Relaxed structures: BaIr4In6

Films of BaIr4In6 were cut with (001) or (100) faces. Each has the bulk's composition, and bare surfaces. Indices refer to the conventional cell of the ordered crystal (I-42m). The in-plane lattice was held at the bulk's, and all atoms relaxed.

BaIr4In6 (I-42m), relaxed in PBEsol:
{"group": "I-42m", "cell": {"a": 6.99, "c": 9.94}, "sites": [["Ba", "2a", 0, 0, 0], ["In", "4c", 0, 0.5, 0], ["In", "8i", 0.1878, 0.1878, 0.2924], ["Ir", "8i", 0.1594, 0.1594, 0.5789]]}

The (001) surface of BaIr4In6 (I-42m), 9.9 Å film, relaxed in r2SCAN:
22
Lattice="7.0488 0 0 0 7.0488 0 0 0 22.0964" pbc="T T F"
In 6.004 1.045 6.616
In 1.045 6.004 6.616
Ba 3.524 3.524 7.66
Ir 1.365 1.365 8.02
Ir 5.684 5.684 8.02
In 3.524 0 8.767
In 0 3.524 8.767
Ir 5.965 1.084 9.372
Ir 1.084 5.965 9.372
In 1.222 1.222 10.811
In 5.827 5.827 10.811
In 4.746 2.303 11.286
In 2.303 4.746 11.286
Ir 2.44 2.44 12.724
Ir 4.608 4.608 12.724
In 3.524 0 13.33
In 0 3.524 13.33
Ir 4.889 2.16 14.077
Ir 2.16 4.889 14.077
Ba 0 0 14.437
In 2.479 2.479 15.48
In 4.57 4.57 15.48

The (001) surface of BaIr4In6 (I-42m), 9.9 Å film, relaxed in PBEsol:
22
Lattice="6.9898 0 0 0 6.9898 0 0 0 22.0964" pbc="T T F"
In 5.942 1.048 6.62
In 1.048 5.942 6.62
Ba 3.495 3.495 7.727
Ir 1.362 1.362 8.001
Ir 5.627 5.627 8.001
In 3.495 0 8.788
In 0 3.495 8.788
Ir 5.941 1.049 9.369
Ir 1.049 5.941 9.369
In 1.237 1.237 10.809
In 5.752 5.752 10.809
In 4.732 2.257 11.288
In 2.257 4.732 11.288
Ir 2.446 2.446 12.728
Ir 4.544 4.544 12.728
In 3.495 0 13.308
In 0 3.495 13.308
Ir 4.857 2.132 14.096
Ir 2.132 4.857 14.096
Ba 0 0 14.37
In 2.447 2.447 15.477
In 4.543 4.543 15.477

The (100) surface of BaIr4In6 (I-42m), 10.5 Å film, relaxed in r2SCAN:
33
Lattice="7.0488 0 0 0 9.9552 0 0 0 22.6154" pbc="T T F"
In 4.999 1.892 6.364
In 2.05 8.063 6.364
Ir 2.523 0.839 6.918
Ir 4.526 9.117 6.918
Ba 3.524 4.978 7.517
In 0 0 7.593
In 0 4.978 7.888
Ir 4.681 0.786 8.908
Ir 2.368 9.169 8.908
In 2.322 2.114 9.254
In 4.726 7.841 9.254
In 5.742 2.919 9.96
In 1.307 7.036 9.96
Ir 1.128 4.175 10.21
Ir 5.921 5.781 10.21
Ba 0 0 11.308
In 3.524 0 11.308
In 3.524 4.978 11.308
Ir 5.921 4.175 12.406
Ir 1.128 5.781 12.406
In 1.307 2.919 12.655
In 5.742 7.036 12.655
In 4.726 2.114 13.361
In 2.322 7.841 13.361
Ir 2.368 0.786 13.707
Ir 4.681 9.169 13.707
In 0 4.978 14.727
In 0 0 15.022
Ba 3.524 4.978 15.098
Ir 4.526 0.839 15.697
Ir 2.523 9.117 15.697
In 2.05 1.892 16.252
In 4.999 8.063 16.252

The (100) surface of BaIr4In6 (I-42m), 10.5 Å film, relaxed in PBEsol:
33
Lattice="6.9898 0 0 0 9.9399 0 0 0 22.6154" pbc="T T F"
In 4.996 1.95 6.449
In 1.994 7.99 6.449
Ir 2.533 0.851 6.948
Ir 4.457 9.089 6.948
In 0 0 7.627
Ba 3.495 4.97 7.649
In 0 4.97 7.868
Ir 4.642 0.773 8.93
Ir 2.347 9.167 8.93
In 2.286 2.103 9.281
In 4.704 7.837 9.281
In 5.692 2.911 9.977
In 1.298 7.029 9.977
Ir 1.118 4.185 10.203
Ir 5.872 5.755 10.203
Ba 0 0 11.308
In 3.495 0 11.308
In 3.495 4.97 11.308
Ir 5.872 4.185 12.412
Ir 1.118 5.755 12.412
In 1.298 2.911 12.638
In 5.692 7.029 12.638
In 4.704 2.103 13.334
In 2.286 7.837 13.334
Ir 2.347 0.773 13.685
Ir 4.642 9.167 13.685
In 0 4.97 14.748
In 0 0 14.989
Ba 3.495 4.97 14.966
Ir 4.457 0.851 15.668
Ir 2.533 9.089 15.668
In 1.994 1.95 16.166
In 4.996 7.99 16.166
